Computed properties of HfZr2Pt4Bi4 (I-42m)

HfZr2Pt4Bi4 was modelled from HfZr2Pt4Sb4 (I-42m) by replacing Sb by Bi.

Method
The geometry is from HSE06 (VASP, 450 eV cutoff) under symmetry constraints. Single-point runs followed with GLLB-SC (GPAW). Values from r2SCAN (VASP) and the machine-learned potential PET-OMAD-S follow a separate relaxation.

Computing times, on virtual CPUs of a shared Intel Xeon server
Method | k-points | One run
HSE06 (VASP) | 3×3×3 | not given
r2SCAN (VASP) | 6×6×6 | not given
GLLB-SC (GPAW) | 6×6×6 | 6.6 min on 2 CPUs
HLE17 (VASP) | 6×6×6 | not given
HSEsol (VASP) | 3×3×3 | not given
PET-OMAD-S | n/a | under 1 s on 1 CPU
One run is the wall time to compute the 11-atom cell from scratch, at fixed geometry with those k-points, plus any analysis of its bands, orbitals and charges, which differs between methods. Semilocal runs correct the energies, forces and stresses of HSE06 (VASP) for a coarse k-mesh, and a single run's time leaves them out.

Spin-orbit coupling is left out of the properties listed below, though the crystal holds Bi and Pt. The HSE06 k-mesh is coarse, which can put its gap about 0.05 eV off.

Structure
The crystal is tetragonal, I-42m (No. 121), with a = 6.486 Å, c = 12.675 Å. Its sites are Zr 4d (0, 1/2, 1/4); Bi 4c (0, 1/2, 0), 4e (0, 0, 0.2730); Hf 2a (0, 0, 0); Pt 8i (0.271, 0.271, 0.3695).

Properties
Property | Method and value
Band gap (eV) | HSE06 gives 0.60, r2SCAN gives 0.34, GLLB-SC gives 0.34
Formation energy (eV/atom) | HSE06 gives −0.860, r2SCAN gives −0.766, PET-OMAD-S gives −0.641
Volume per atom (Å³) | HSE06 gives 24.24, r2SCAN gives 24.57, PET-OMAD-S gives 24.15
Bulk modulus (GPa) | PET-OMAD-S gives 104
Harmonic-mean electron mass (m_e) | r2SCAN gives 0.210
Harmonic-mean hole mass (m_e) | r2SCAN gives 0.43

In HSE06 the gap is indirect.

Stability
At 0 K, PET-OMAD-S finds no imaginary vibration at the zone centre.